Relaxed structures: YScGa2N4

One point defect at a time was put into YScGa2N4: N vacancy (next to 3 Ga, 1 Sc and 2 Y); Sc vacancy; Y vacancy. The perfect cell has 32 atoms. Its lattice was held, and the atoms relaxed.

YScGa2N4 (P2/m), relaxed in r2SCAN:
{"group": "P2/m", "cell": {"a": 5.367, "b": 3.201, "c": 5.543, "beta": 110.04}, "sites": [["Ga", "1e", 0.5, 0.5, 0], ["Ga", "1g", 0.5, 0, 0.5], ["N", "2m", 0.2659, 0, 0.7461], ["N", "2n", 0.2689, 0.5, 0.2664], ["Sc", "1f", 0, 0.5, 0.5], ["Y", "1a", 0, 0, 0]]}

YScGa2N4 (P2/m), relaxed in PBEsol:
{"group": "P2/m", "cell": {"a": 5.333, "b": 3.194, "c": 5.532, "beta": 110.16}, "sites": [["Ga", "1e", 0.5, 0.5, 0], ["Ga", "1g", 0.5, 0, 0.5], ["N", "2m", 0.2648, 0, 0.7458], ["N", "2n", 0.2675, 0.5, 0.2663], ["Sc", "1f", 0, 0.5, 0.5], ["Y", "1a", 0, 0, 0]]}

YScGa2N4 (P2/m), relaxed in r2SCAN+D3(BJ):
{"group": "P2/m", "cell": {"a": 5.347, "b": 3.189, "c": 5.524, "beta": 110.06}, "sites": [["Ga", "1e", 0.5, 0.5, 0], ["Ga", "1g", 0.5, 0, 0.5], ["N", "2m", 0.2661, 0, 0.7463], ["N", "2n", 0.2692, 0.5, 0.2666], ["Sc", "1f", 0, 0.5, 0.5], ["Y", "1a", 0, 0, 0]]}

A neutral N vacancy (next to 3 Ga, 1 Sc and 2 Y) in YScGa2N4 (P2/m), 32-atom cell, spin-polarized, relaxed in r2SCAN:
31
Lattice="0 6.4023 0 5.5429 -3.2011 0.0049 -1.8566 0 -10.085" pbc="T T T"
Sc 0.851 4.802 -10.073
Y 3.613 -0.032 -10.005
Y 3.613 3.233 -10.005
N 1.51 0.133 -8.853
N 1.51 3.068 -8.853
N -1.003 4.802 -8.684
Ga 2.443 1.601 -7.742
Ga 3.236 -1.601 -7.508
Ga 0.059 -0.163 -7.477
Ga 0.059 3.364 -7.477
N 0.933 1.601 -6.419
N 0.904 4.802 -6.364
N 3.871 -0.046 -6.325
N 3.871 3.247 -6.325
Y 1.93 -0.012 -5.039
Sc -0.834 1.601 -4.983
Y 1.93 3.213 -5.039
Sc -0.881 4.802 -4.989
N 2.918 -1.601 -3.712
N 0.004 0 -3.688
N 2.875 1.601 -3.685
N 0.004 3.201 -3.688
Ga 3.693 -0.042 -2.533
Ga 0.91 1.601 -2.513
Ga 3.693 3.244 -2.533
Ga 0.853 4.802 -2.456
N 1.804 -0.034 -1.39
N 1.804 3.235 -1.39
N 4.494 -1.601 -1.319
N 4.579 1.601 -1.348
Sc 2.748 1.601 -0.216

A neutral N vacancy (next to 3 Ga, 1 Sc and 2 Y) in YScGa2N4 (P2/m), 32-atom cell, spin-polarized, relaxed in PBEsol:
31
Lattice="0 6.3877 0 5.5316 -3.1939 0.003 -1.8496 0 -10.0125" pbc="T T T"
Sc 0.884 4.791 -9.976
Y 3.627 -0.013 -9.948
Y 3.627 3.207 -9.948
N 1.589 0.124 -8.764
N 1.589 3.07 -8.764
N -0.944 4.791 -8.646
Ga 2.575 1.597 -7.596
Ga 3.095 -1.597 -7.496
Ga 0.066 -0.117 -7.443
Ga 0.066 3.311 -7.443
N 0.882 1.597 -6.37
N 3.804 -0.011 -6.313
N 3.804 3.205 -6.313
N 0.907 4.791 -6.336
Y 1.891 -0.006 -4.996
Sc -0.871 1.597 -4.973
Y 1.891 3.2 -4.996
Sc -0.899 4.791 -4.972
N 2.868 -1.597 -3.676
N -0.025 0.004 -3.673
N 2.856 1.597 -3.657
N -0.025 3.19 -3.673
Ga 3.685 -0.034 -2.518
Ga 0.892 1.597 -2.487
Ga 3.685 3.228 -2.518
Ga 0.89 4.791 -2.452
N 1.819 -0.023 -1.354
N 1.819 3.217 -1.354
N 4.517 -1.597 -1.319
N 4.575 1.597 -1.326
Sc 2.789 1.597 -0.191

A neutral N vacancy (next to 3 Ga, 1 Sc and 2 Y) in YScGa2N4 (P2/m), 32-atom cell, spin-polarized, relaxed in r2SCAN+D3(BJ):
31
Lattice="0 6.3782 0 5.5235 -3.1891 0.0041 -1.8488 0 -10.047" pbc="T T T"
Y 3.618 -0.031 -9.966
Y 3.618 3.22 -9.966
Sc 0.867 4.784 -10.026
N 1.54 0.13 -8.806
N 1.54 3.059 -8.806
N -0.973 4.784 -8.658
Ga 2.504 1.595 -7.666
Ga 3.157 -1.595 -7.497
Ga 0.064 -0.14 -7.457
Ga 0.064 3.329 -7.457
N 0.903 1.595 -6.401
N 0.906 4.784 -6.353
N 3.824 -0.026 -6.324
N 3.824 3.215 -6.324
Y 1.904 -0.009 -5.012
Sc -0.853 1.595 -4.975
Y 1.904 3.198 -5.012
Sc -0.889 4.784 -4.978
N 2.889 -1.595 -3.696
N -0.012 0.003 -3.682
N 2.86 1.595 -3.67
N -0.012 3.186 -3.682
Ga 3.68 -0.035 -2.521
Ga 0.896 1.595 -2.493
Ga 3.68 3.224 -2.521
Ga 0.863 4.784 -2.447
N 1.81 -0.033 -1.384
N 1.81 3.222 -1.384
N 4.497 -1.595 -1.325
N 4.573 1.595 -1.346
Sc 2.759 1.595 -0.194

A neutral Sc vacancy in YScGa2N4 (P2/m), 32-atom cell, relaxed in r2SCAN:
{"group": "C2/m", "cell": {"a": 11.086, "b": 6.402, "c": 10.254, "beta": 100.48}, "sites": [["Ga", "4i", 0.1004, 0.5, 0.7662], ["Ga", "4i", 0.1241, 0, 0.749], ["Ga", "8j", 0.1286, 0.2506, 0.2458], ["N", "4i", 0.0659, 0.5, 0.3647], ["N", "4i", 0.07, 0, 0.3688], ["N", "4i", 0.1832, 0, 0.1318], ["N", "4i", 0.1976, 0.5, 0.148], ["N", "8j", 0.0571, 0.2365, 0.8557], ["N", "8j", 0.1938, 0.2474, 0.6273], ["Sc", "2a", 0, 0, 0], ["Sc", "4i", 0.2492, 0.5, 0.5038], ["Y", "4e", 0.25, 0.25, 0], ["Y", "4h", 0, 0.249, 0.5]]}

A neutral Sc vacancy in YScGa2N4 (P2/m), 32-atom cell, relaxed in PBEsol:
{"group": "C2/m", "cell": {"a": 11.063, "b": 6.388, "c": 10.182, "beta": 100.5}, "sites": [["Ga", "4i", 0.109, 0, 0.7617], ["Ga", "4i", 0.1256, 0.5, 0.749], ["Ga", "8j", 0.1253, 0.2471, 0.245], ["N", "4i", 0.0662, 0, 0.3657], ["N", "4i", 0.0699, 0.5, 0.3695], ["N", "4i", 0.1829, 0.5, 0.1316], ["N", "4i", 0.1961, 0, 0.147], ["N", "8j", 0.0583, 0.2629, 0.8559], ["N", "8j", 0.1934, 0.2502, 0.6278], ["Sc", "2b", 0, 0.5, 0], ["Sc", "4i", 0.2496, 0, 0.5031], ["Y", "4e", 0.25, 0.25, 0], ["Y", "4h", 0, 0.251, 0.5]]}

A neutral Sc vacancy in YScGa2N4 (P2/m), 32-atom cell, relaxed in r2SCAN+D3(BJ):
{"group": "C2/m", "cell": {"a": 11.047, "b": 6.378, "c": 10.216, "beta": 100.47}, "sites": [["Ga", "4i", 0.1067, 0.5, 0.7631], ["Ga", "4i", 0.1251, 0, 0.7488], ["Ga", "8j", 0.126, 0.2523, 0.2451], ["N", "4i", 0.0658, 0.5, 0.3646], ["N", "4i", 0.0697, 0, 0.3686], ["N", "4i", 0.1833, 0, 0.1325], ["N", "4i", 0.1963, 0.5, 0.1477], ["N", "8j", 0.0578, 0.2373, 0.8557], ["N", "8j", 0.1935, 0.2488, 0.6283], ["Sc", "2a", 0, 0, 0], ["Sc", "4i", 0.2496, 0.5, 0.5034], ["Y", "4e", 0.25, 0.25, 0], ["Y", "4h", 0, 0.2492, 0.5]]}

A neutral Y vacancy in YScGa2N4 (P2/m), 32-atom cell, spin-polarized, relaxed in r2SCAN:
{"group": "C2/m", "cell": {"a": 11.086, "b": 6.402, "c": 10.254, "beta": 100.48}, "sites": [["Ga", "4i", 0.1241, 0.5, 0.74], ["Ga", "4i", 0.1248, 0, 0.76], ["Ga", "8j", 0.1163, 0.2327, 0.2399], ["N", "4i", 0.0541, 0.5, 0.3674], ["N", "4i", 0.0583, 0, 0.3678], ["N", "4i", 0.1934, 0, 0.1368], ["N", "4i", 0.1935, 0.5, 0.1296], ["N", "8j", 0.0659, 0.2501, 0.8605], ["N", "8j", 0.1829, 0.2537, 0.6337], ["Sc", "4e", 0.25, 0.25, 0], ["Sc", "4h", 0, 0.2485, 0.5], ["Y", "2b", 0, 0.5, 0], ["Y", "4i", 0.2482, 0.5, 0.4914]]}

A neutral Y vacancy in YScGa2N4 (P2/m), 32-atom cell, spin-polarized, relaxed in PBEsol:
{"group": "C2/m", "cell": {"a": 11.063, "b": 6.388, "c": 10.182, "beta": 100.5}, "sites": [["Ga", "4i", 0.1248, 0.5, 0.745], ["Ga", "4i", 0.1248, 0, 0.7602], ["Ga", "8j", 0.1151, 0.2318, 0.2381], ["N", "4i", 0.0551, 0.5, 0.3698], ["N", "4i", 0.0579, 0, 0.3678], ["N", "4i", 0.1931, 0.5, 0.129], ["N", "4i", 0.1944, 0, 0.1373], ["N", "8j", 0.0669, 0.253, 0.8602], ["N", "8j", 0.1823, 0.2521, 0.6324], ["Sc", "4e", 0.25, 0.25, 0], ["Sc", "4h", 0, 0.2503, 0.5], ["Y", "2b", 0, 0.5, 0], ["Y", "4i", 0.2484, 0.5, 0.493]]}

A neutral Y vacancy in YScGa2N4 (P2/m), 32-atom cell, spin-polarized, relaxed in r2SCAN+D3(BJ):
{"group": "C2/m", "cell": {"a": 11.047, "b": 6.378, "c": 10.216, "beta": 100.47}, "sites": [["Ga", "4i", 0.124, 0.5, 0.7406], ["Ga", "4i", 0.1244, 0, 0.7598], ["Ga", "8j", 0.1168, 0.2337, 0.2399], ["N", "4i", 0.0543, 0.5, 0.3671], ["N", "4i", 0.0582, 0, 0.3678], ["N", "4i", 0.1932, 0, 0.1363], ["N", "4i", 0.1934, 0.5, 0.1302], ["N", "8j", 0.0658, 0.2499, 0.8608], ["N", "8j", 0.183, 0.2537, 0.6341], ["Sc", "4e", 0.25, 0.25, 0], ["Sc", "4h", 0, 0.2484, 0.5], ["Y", "2b", 0, 0.5, 0], ["Y", "4i", 0.2483, 0.5, 0.4918]]}
